Crystal record: BePb5S4Te2 (P3m1)

BePb5S4Te2 was modelled from MgCd5S4Te2 (P3m1; itself made from CdS by substitution) by replacing Mg by Be, then replacing Cd by Pb.

The geometry is from r2SCAN (VASP, 450 eV cutoff) under symmetry constraints. Single-point runs followed with the hybrid HSE06 (VASP). Values from PBEsol (GPAW) follow a separate relaxation.

Computing times, on virtual CPUs of a shared Intel Xeon server
Method | k-points | One run
r2SCAN (VASP) | 7×7×1 | not given
r2SCAN (GPAW) | 7×7×1 | 16 min on 6 CPUs
PBEsol (GPAW) | 7×7×1 | 5 min on 2 CPUs
rSCAN (VASP) | 7×7×1 | not given
HSE06 (VASP) | 4×4×1 | not given
HSEsol (VASP) | 4×4×1 | not given
One run is the wall time to compute the 12-atom cell from scratch, at fixed geometry with those k-points, plus any analysis of its bands, orbitals and charges, which differs between methods.

The cell's proportions changed by 29% as it relaxed. A machine-learned potential finds that this structure, once disturbed, distorts and gains at least 93 meV per atom. Spin-orbit coupling is left out of the properties listed below, though the crystal holds Pb and Te. The formation energy's elemental references include the S8 molecule.

Property | r2SCAN | HSE06 | PBEsol
Band gap (eV) | 0.88 | 1.18 | 0.61
Formation energy (eV/atom) | −0.436 | n/a | −0.298
Volume per atom (Å³) | 33.75 | n/a | 32.36
Harmonic-mean electron mass (m_e) | 0.432 | n/a | 0.399

In r2SCAN the gap is indirect. TASK in the program GPAW has no result, as it didn't converge within the allowed steps.

At 0 K, the machine-learned potential PET-MAD-S 1.6 finds a vibration that is very soft or unstable.

The crystal is trigonal, P3m1 (No. 156), with a = 4.145 Å, c = 27.221 Å. Its sites are Be 1b (1/3, 2/3, 0.1900); S 1b (1/3, 2/3, 0.2700), 1b (1/3, 2/3, 0.6114), 1a (0, 0, 0.4404), 1a (0, 0, 0.7824); Pb 1a (0, 0, 0.0292), 1b (1/3, 2/3, 0.4905), 1a (0, 0, 0.3199), 1b (1/3, 2/3, 0.8323), 1a (0, 0, 0.6615); Te 1a (0, 0, 0.1634), 1b (1/3, 2/3, 0.9631).